Relaxed structures: CuI

In CuI, a fraction x of the I atoms was replaced by Cl. Every composition used one cell of 8 atoms with 4 of these sites, and the atoms and the lattice relaxed.

Cu4I3Cl (P-43m), relaxed in PBEsol (VASP):
{"group": "P-43m", "cell": {"a": 5.791}, "sites": [["Cl", "1a", 0, 0, 0], ["Cu", "4e", 0.2346, 0.2346, 0.7654], ["I", "3c", 0, 0.5, 0.5]]}

Cu4I3Cl (P-43m), relaxed in PBE (GPAW):
{"group": "P-43m", "cell": {"a": 5.945}, "sites": [["Cl", "1a", 0, 0, 0], ["Cu", "4e", 0.2356, 0.2356, 0.7644], ["I", "3c", 0, 0.5, 0.5]]}

Cu2ICl (P-4m2), relaxed in PBEsol (VASP):
{"group": "P-4m2", "cell": {"a": 4.028, "c": 5.494}, "sites": [["Cl", "1a", 0, 0, 0], ["Cu", "2g", 0, 0.5, 0.2161], ["I", "1c", 0.5, 0.5, 0.5]]}

Cu2ICl (P-4m2), relaxed in PBE (GPAW):
{"group": "P-4m2", "cell": {"a": 4.13, "c": 5.659}, "sites": [["Cl", "1a", 0, 0, 0], ["Cu", "2g", 0, 0.5, 0.2184], ["I", "1c", 0.5, 0.5, 0.5]]}

Cu4ICl3 (P-43m), relaxed in PBE (GPAW):
{"group": "P-43m", "cell": {"a": 5.606}, "sites": [["Cl", "3d", 0, 0, 0.5], ["Cu", "4e", 0.2323, 0.2323, 0.2323], ["I", "1b", 0.5, 0.5, 0.5]]}
